Relaxed structures: In2Ga3P2Sb3

Films of In2Ga3P2Sb3 with (010) faces were cut to different thicknesses. Each has the bulk's composition, and bare surfaces. Indices refer to the conventional cell of the ordered crystal (Cm). The in-plane lattice was held at the bulk's, and all atoms relaxed.

In2Ga3P2Sb3 (Cm), relaxed in r2SCAN+D3(BJ)-ATM:
{"group": "Cm", "cell": {"a": 14.073, "b": 4.246, "c": 10.336, "beta": 119.12}, "sites": [["Ga", "2a", 0.3091, 0.5, 0.2062], ["Ga", "2a", 0.3979, 0, 0.5727], ["Ga", "2a", 0.4883, 0.5, 0.9898], ["In", "2a", 0.0842, 0.5, 0.3935], ["In", "2a", 0.2179, 0, 0.8381], ["P", "2a", 0.3168, 0.5, 0.9817], ["P", "2a", 0.3865, 0, 0.3369], ["Sb", "2a", 0.0994, 0.5, 0.1337], ["Sb", "2a", 0.2074, 0, 0.5612], ["Sb", "2a", 0.4925, 0.5, 0.7363]]}

The (010) surface of In2Ga3P2Sb3 (Cm), 4.2 Å film, relaxed in HSE06:
20
Lattice="12.8454 -0.0147 0 -2.8311 9.9879 0 0 0 15.1229" pbc="T T F"
Sb 8.908 1.549 5.874
Sb 4.314 7.266 6.069
Sb -1.195 9.543 6.139
P 3.172 3.338 6.583
P 10.206 5.374 6.566
In 6.315 8.987 7.023
Ga 3.429 1.126 7.294
Ga 10.471 3.161 7.272
Ga 4.691 4.96 7.315
In -0.947 7.059 7.415
In 6.891 2.058 7.708
Ga 8.436 6.112 7.829
Ga 9.699 9.947 7.808
Ga 2.633 8.163 7.851
In 1.308 4 8.1
P 8.179 8.325 8.539
P 5.199 0.387 8.557
Sb 6.644 4.541 8.984
Sb 12.152 2.265 9.054
Sb 1.07 6.551 9.249

The (010) surface of In2Ga3P2Sb3 (Cm), 4.2 Å film, relaxed in PBEsol:
20
Lattice="12.7712 -0.0108 0 -2.8117 9.9451 0 0 0 15.1229" pbc="T T F"
Sb 8.859 1.54 5.878
Sb 4.299 7.235 6.078
Sb -1.179 9.505 6.123
P 10.143 5.351 6.548
P 3.171 3.321 6.559
In 6.279 8.955 7.06
Ga 3.405 1.123 7.3
Ga 10.404 3.153 7.279
Ga 4.664 4.94 7.332
In -0.952 7.036 7.421
In 6.839 2.058 7.702
Ga 8.385 6.09 7.823
Ga 2.613 8.131 7.844
Ga 9.644 9.907 7.79
In 1.3 3.988 8.063
P 5.164 0.384 8.575
P 8.151 8.288 8.564
Sb 12.091 2.257 9.045
Sb 6.612 4.527 9
Sb 1.067 6.518 9.245

The (010) surface of In2Ga3P2Sb3 (Cm), 4.2 Å film, relaxed in r2SCAN:
20
Lattice="12.8385 -0.0184 0 -2.8324 9.9854 0 0 0 15.1229" pbc="T T F"
Sb 8.908 1.548 5.862
Sb 4.302 7.256 6.08
Sb -1.194 9.545 6.14
P 3.179 3.333 6.593
P 10.199 5.365 6.579
In 6.304 8.985 7.028
Ga 3.426 1.126 7.297
Ga 10.461 3.155 7.267
Ga 4.687 4.954 7.322
In -0.95 7.063 7.427
In 6.886 2.062 7.696
Ga 8.429 6.11 7.826
Ga 9.69 9.938 7.801
Ga 2.626 8.157 7.856
In 1.301 4.002 8.095
P 5.196 0.382 8.543
P 8.182 8.317 8.53
Sb 12.138 2.254 9.043
Sb 6.642 4.543 8.983
Sb 1.072 6.55 9.26

The (010) surface of In2Ga3P2Sb3 (Cm), 4.2 Å film, relaxed in r2SCAN+D3(BJ)-ATM:
20
Lattice="12.779 -0.0104 0 -2.8131 9.9425 0 0 0 15.1229" pbc="T T F"
Sb 8.869 1.547 5.854
Sb 4.285 7.23 6.069
Sb -1.186 9.505 6.128
P 3.164 3.323 6.577
P 10.153 5.351 6.57
In 6.282 8.95 7.028
Ga 3.411 1.122 7.29
Ga 10.417 3.147 7.266
Ga 4.67 4.938 7.318
In -0.938 7.034 7.426
In 6.858 2.058 7.696
Ga 8.394 6.088 7.833
Ga 9.653 9.904 7.805
Ga 2.62 8.124 7.857
In 1.299 3.984 8.095
P 8.147 8.289 8.546
P 5.17 0.385 8.553
Sb 6.61 4.528 8.994
Sb 12.081 2.254 9.054
Sb 1.073 6.524 9.269

The (010) surface of In2Ga3P2Sb3 (Cm), 6.4 Å film, relaxed in HSE06:
30
Lattice="12.8454 -0.0147 0 -2.8311 9.9879 0 0 0 17.2458" pbc="T T F"
Sb 8.608 1.529 6.036
Sb 4.153 7.443 6.203
Sb -1.448 9.736 6.212
P 3.105 3.303 6.364
P 9.809 5.491 6.472
In -1.06 7.031 6.803
In 6.463 8.926 6.846
Ga 10.38 3.271 6.891
Ga 4.665 4.946 6.902
Ga 3.529 1.103 7.017
P 5.151 0.394 8.623
In 7.351 1.794 8.623
Sb -0.631 2.45 8.623
In 1.901 3.737 8.623
Sb 6.606 4.516 8.623
Ga 8.86 5.996 8.623
Sb 0.993 6.413 8.623
Ga 3.084 8.057 8.623
P 8.233 8.333 8.623
Ga -2.708 9.852 8.623
Ga 3.529 1.103 10.229
Ga 4.665 4.946 10.344
Ga 10.38 3.271 10.355
In -1.06 7.031 10.443
In 6.463 8.926 10.399
P 9.809 5.491 10.774
P 3.105 3.303 10.881
Sb 4.153 7.443 11.043
Sb -1.448 9.736 11.034
Sb 8.608 1.529 11.21

The (010) surface of In2Ga3P2Sb3 (Cm), 6.4 Å film, relaxed in PBEsol:
30
Lattice="12.7712 -0.0108 0 -2.8117 9.9451 0 0 0 17.2458" pbc="T T F"
Sb 8.557 1.53 6.036
Sb 4.109 7.411 6.208
Sb -1.445 9.713 6.224
P 3.094 3.282 6.346
P 9.726 5.473 6.465
In -1.071 7.006 6.832
Ga 10.316 3.269 6.912
Ga 4.63 4.929 6.925
In 6.416 8.89 6.865
Ga 3.511 1.1 7.041
P 5.139 0.39 8.623
In 7.34 1.775 8.623
Sb -0.611 2.444 8.623
In 1.941 3.699 8.623
Sb 6.58 4.497 8.623
Ga 8.826 5.976 8.623
Sb 1.003 6.374 8.623
Ga 3.09 8.026 8.623
P 8.193 8.298 8.623
Ga -2.681 9.799 8.623
Ga 3.511 1.1 10.204
Ga 10.316 3.269 10.334
Ga 4.63 4.929 10.32
In -1.071 7.006 10.413
In 6.416 8.89 10.38
P 9.726 5.473 10.78
P 3.094 3.282 10.899
Sb 4.109 7.411 11.038
Sb -1.445 9.713 11.022
Sb 8.557 1.53 11.21

The (010) surface of In2Ga3P2Sb3 (Cm), 6.4 Å film, relaxed in r2SCAN:
30
Lattice="12.8385 -0.0184 0 -2.8324 9.9854 0 0 0 17.2458" pbc="T T F"
Sb 8.606 1.529 6.031
Sb 4.142 7.433 6.204
Sb -1.451 9.743 6.214
P 3.116 3.296 6.362
P 9.792 5.482 6.475
In -1.068 7.031 6.804
In 6.46 8.918 6.843
Ga 10.368 3.271 6.891
Ga 4.66 4.943 6.905
Ga 3.529 1.102 7.021
P 5.147 0.388 8.623
In 7.352 1.791 8.623
Sb -0.637 2.453 8.623
In 1.909 3.73 8.623
Sb 6.598 4.519 8.623
Ga 8.854 5.994 8.623
Sb 0.992 6.409 8.623
Ga 3.082 8.054 8.623
P 8.235 8.327 8.623
Ga -2.71 9.851 8.623
Ga 3.529 1.102 10.224
Ga 4.66 4.943 10.341
Ga 10.368 3.271 10.355
In -1.068 7.031 10.442
In 6.46 8.918 10.402
P 9.792 5.482 10.771
P 3.116 3.296 10.884
Sb 4.142 7.433 11.042
Sb -1.451 9.743 11.032
Sb 8.606 1.529 11.215

The (010) surface of In2Ga3P2Sb3 (Cm), 6.4 Å film, relaxed in r2SCAN+D3(BJ)-ATM:
30
Lattice="12.779 -0.0104 0 -2.8131 9.9425 0 0 0 17.2458" pbc="T T F"
Sb 8.561 1.529 6.027
Sb 4.122 7.408 6.202
Sb -1.444 9.705 6.212
P 3.102 3.284 6.359
P 9.743 5.469 6.473
In -1.057 7.001 6.802
In 6.438 8.884 6.841
Ga 10.322 3.263 6.89
Ga 4.643 4.926 6.903
Ga 3.517 1.096 7.02
P 5.126 0.389 8.623
In 7.327 1.784 8.623
Sb -0.633 2.442 8.623
In 1.908 3.712 8.623
Sb 6.572 4.504 8.623
Ga 8.818 5.976 8.623
Sb 0.993 6.383 8.623
Ga 3.078 8.022 8.623
P 8.201 8.299 8.623
Ga -2.687 9.806 8.623
Ga 3.517 1.096 10.226
Ga 4.643 4.926 10.342
Ga 10.322 3.263 10.356
In -1.057 7.001 10.444
In 6.438 8.884 10.405
P 9.743 5.469 10.772
P 3.102 3.284 10.887
Sb 4.122 7.408 11.044
Sb -1.444 9.705 11.034
Sb 8.561 1.529 11.218

The (010) surface of In2Ga3P2Sb3 (Cm), 8.5 Å film, relaxed in HSE06:
40
Lattice="12.8454 -0.0147 0 -2.8311 9.9879 0 0 0 19.3687" pbc="T T F"
Sb 8.66 1.512 5.956
Sb -1.461 9.734 6.13
Sb 4.13 7.456 6.161
P 3.138 3.323 6.381
P 9.788 5.48 6.524
In -1.12 7.065 6.908
Ga 10.342 3.264 6.98
Ga 4.637 5.003 7.015
In 6.382 8.933 6.974
Ga 3.432 1.122 7.115
In 7.185 1.854 8.363
Ga 10.011 9.857 8.438
In 1.819 3.791 8.517
Ga 2.945 8.131 8.476
Ga 8.819 5.989 8.625
P 5.046 0.436 8.687
Sb -0.675 2.463 8.678
Sb 0.925 6.438 8.67
P 8.187 8.315 8.665
Sb 6.539 4.561 8.75
Sb -1.299 9.563 10.618
Ga 3.812 1.003 10.743
Sb 8.763 1.437 10.698
P 3.18 3.328 10.703
P 10.053 5.423 10.682
Sb 4.332 7.45 10.691
Ga 10.783 3.13 10.892
Ga 5.004 4.87 10.931
In 6.826 8.777 10.851
In -0.654 6.855 11.005
Ga 8.439 6.109 12.254
Ga 12.475 0.002 12.353
In 1.375 3.946 12.394
Ga 2.504 8.266 12.388
In 6.718 2.064 12.461
P 4.781 0.493 12.845
P 8.145 8.31 12.987
Sb 11.968 2.454 13.208
Sb 6.377 4.732 13.239
Sb 0.822 6.514 13.413

The (010) surface of In2Ga3P2Sb3 (Cm), 8.5 Å film, relaxed in PBEsol:
40
Lattice="12.7712 -0.0108 0 -2.8117 9.9451 0 0 0 19.3687" pbc="T T F"
Sb 8.61 1.505 5.963
Sb -1.461 9.71 6.14
Sb 4.093 7.427 6.178
P 3.133 3.306 6.363
P 9.713 5.463 6.523
In -1.129 7.047 6.941
Ga 10.271 3.26 6.999
Ga 4.604 4.986 7.04
In 6.337 8.898 7.013
Ga 3.407 1.122 7.135
In 7.152 1.842 8.369
Ga 9.957 9.812 8.444
In 1.831 3.761 8.506
Ga 2.939 8.105 8.492
Ga 8.782 5.964 8.636
P 5.02 0.434 8.695
Sb -0.667 2.451 8.675
Sb 0.933 6.404 8.675
P 8.152 8.274 8.682
Sb 6.511 4.546 8.761
Sb -1.281 9.524 10.608
Ga 3.803 0.996 10.733
Sb 8.724 1.426 10.693
P 3.172 3.307 10.687
P 9.999 5.401 10.674
Sb 4.313 7.418 10.693
Ga 10.73 3.127 10.877
Ga 4.977 4.845 10.925
In 6.811 8.728 10.862
In -0.639 6.82 10.999
Ga 8.387 6.089 12.233
Ga 12.396 0.008 12.328
In 6.663 2.069 12.427
In 1.357 3.931 12.355
Ga 2.48 8.238 12.37
P 4.733 0.496 12.845
P 8.113 8.273 13.006
Sb 11.885 2.449 13.19
Sb 6.331 4.732 13.229
Sb 0.819 6.483 13.405

The (010) surface of In2Ga3P2Sb3 (Cm), 8.5 Å film, relaxed in r2SCAN:
40
Lattice="12.8385 -0.0184 0 -2.8324 9.9854 0 0 0 19.3687" pbc="T T F"
Sb 8.656 1.512 5.949
Sb -1.466 9.742 6.132
Sb 4.114 7.448 6.171
P 3.151 3.317 6.379
P 9.772 5.472 6.532
In -1.128 7.068 6.906
Ga 10.329 3.263 6.975
Ga 4.632 4.999 7.017
In 6.377 8.925 6.971
Ga 3.434 1.121 7.113
In 7.182 1.85 8.363
Ga 10.004 9.85 8.442
In 1.826 3.784 8.516
Ga 2.94 8.13 8.49
Ga 8.814 5.986 8.632
P 5.039 0.431 8.684
Sb -0.68 2.463 8.664
Sb 6.534 4.563 8.746
Sb 0.924 6.434 8.666
P 8.19 8.307 8.663
Sb -1.301 9.565 10.622
Ga 3.811 1.002 10.737
Sb 8.76 1.432 10.703
P 3.187 3.323 10.705
P 10.043 5.415 10.684
Sb 4.324 7.446 10.705
Ga 10.775 3.128 10.879
Ga 5.001 4.866 10.926
In 6.829 8.767 10.853
In -0.653 6.852 11.006
Ga 8.437 6.104 12.255
Ga 12.467 -0.003 12.352
In 1.374 3.942 12.398
Ga 2.494 8.265 12.394
In 6.707 2.066 12.462
P 4.769 0.488 12.837
P 8.154 8.3 12.99
Sb 11.949 2.446 13.198
Sb 6.37 4.74 13.237
Sb 0.821 6.514 13.419

The (010) surface of In2Ga3P2Sb3 (Cm), 8.5 Å film, relaxed in r2SCAN+D3(BJ)-ATM:
40
Lattice="12.779 -0.0104 0 -2.8131 9.9425 0 0 0 19.3687" pbc="T T F"
Sb 8.616 1.511 5.945
Sb -1.46 9.704 6.13
Sb 4.096 7.423 6.171
P 3.141 3.306 6.373
P 9.723 5.459 6.531
In -1.118 7.039 6.912
Ga 10.283 3.257 6.977
Ga 4.617 4.983 7.021
In 6.355 8.892 6.976
Ga 3.418 1.116 7.114
In 7.152 1.844 8.359
Ga 9.963 9.814 8.442
In 1.823 3.766 8.511
Ga 2.934 8.097 8.49
Ga 8.779 5.965 8.635
P 5.016 0.432 8.687
Sb -0.675 2.452 8.668
Sb 0.925 6.407 8.674
P 8.156 8.277 8.671
Sb 6.509 4.548 8.754
Sb -1.288 9.525 10.614
Ga 3.796 0.999 10.733
Sb 8.721 1.431 10.695
P 3.173 3.311 10.698
P 9.999 5.398 10.681
Sb 4.308 7.418 10.7
Ga 10.731 3.121 10.878
Ga 4.98 4.848 10.927
In 6.806 8.732 10.858
In -0.644 6.821 11.01
Ga 12.413 0.007 12.348
Ga 8.401 6.082 12.255
In 1.372 3.926 12.393
Ga 2.487 8.233 12.392
In 6.678 2.062 12.456
P 4.74 0.493 12.837
P 8.123 8.272 12.996
Sb 11.892 2.446 13.197
Sb 6.336 4.727 13.239
Sb 0.82 6.488 13.424
